Relaxed structures: W2CoNi

In W2CoNi, every Co atom was replaced by Ir or Pt. Each began in the structure of W2CoNi, and the atoms and the lattice relaxed within its symmetry.

W2CoNi (Pmmm), relaxed in PBE (VASP):
{"group": "Pmmm", "cell": {"a": 2.665, "b": 3.741, "c": 5.329}, "sites": [["Co", "1h", 0.5, 0.5, 0.5], ["Ni", "1f", 0.5, 0.5, 0], ["W", "2q", 0, 0, 0.2528]]}

W2IrNi (Pmmm), held on the lattice of W2CoNi, relaxed in PBE (VASP):
{"group": "Pmmm", "cell": {"a": 2.665, "b": 3.741, "c": 5.329}, "sites": [["Ir", "1h", 0.5, 0.5, 0.5], ["Ni", "1f", 0.5, 0.5, 0], ["W", "2q", 0, 0, 0.2434]]}
